Ti2NbVN4 (C2/m)

The starting structure is that of TiN (Fm-3m), with 1/4 of the Ti replaced by Nb and 1/4 of the Ti replaced by V in one ordered arrangement.

PBEsol: plane-wave DFT (Quantum ESPRESSO), gave the structure
PET-MAD-S 1.6: machine-learned potential, relaxed for itself

Computing times, on virtual CPUs of a shared server
Method | k-points | One run
PBEsol (Quantum ESPRESSO) | 13×13×8 | 4.2 min on 8 CPUs
PET-MAD-S 1.6 | n/a | under 1 s on 1 CPU
One run is the wall time to compute the 8-atom cell from scratch, at fixed geometry with those k-points, plus any analysis of its bands, orbitals and charges, which differs between methods.

A machine-learned potential finds that this structure, once disturbed, distorts and gains at least 10 meV per atom. The density of states is a broadened average over interpolated bands, and can be 20% or more from the value at the Fermi level itself. The k-mesh alone can make changes of about 3% in the density of states, so its trend here is hardly resolved.

The crystal is monoclinic (C2/m). Its primitive cell in JSON:
{"lattice_angstrom": [[-5.1805, 0.0, -0.0005], [-4.3195, -2.86, -0.0005], [0.8534, 0.2569, 5.0859]], "species": ["N", "N", "N", "N", "Ti", "Ti", "V", "Nb"], "fractional": [[0.13, 0.13, 0.3703], [0.87, 0.87, 0.6297], [0.6253, 0.6253, 0.8803], [0.3747, 0.3747, 0.1197], [0.7458, 0.7458, 0.2412], [0.2542, 0.2542, 0.7588], [0.0, 0.0, 0.0], [0.5, 0.5, 0.5]]}

At 0 K, PET-MAD-S 1.6 finds it unstable, with imaginary vibration at the zone centre (down to 238i cm⁻¹).

Property | Method and value
Formation energy (eV/atom) | PBEsol gives −1.584, PET-MAD-S 1.6 gives −1.585
Volume per atom (Å³) | PBEsol gives 9.42, PET-MAD-S 1.6 gives 9.61
Bulk modulus (GPa) | PET-MAD-S 1.6 gives 269
Density of states at E_F (states/eV per atom) | PBEsol gives 0.47

It has no band gap in PBEsol, and the states at the Fermi level are mainly V d and Ti d. The tight-binding model GFN1-xTB disagrees on the volume per atom, giving 8.21 Å³.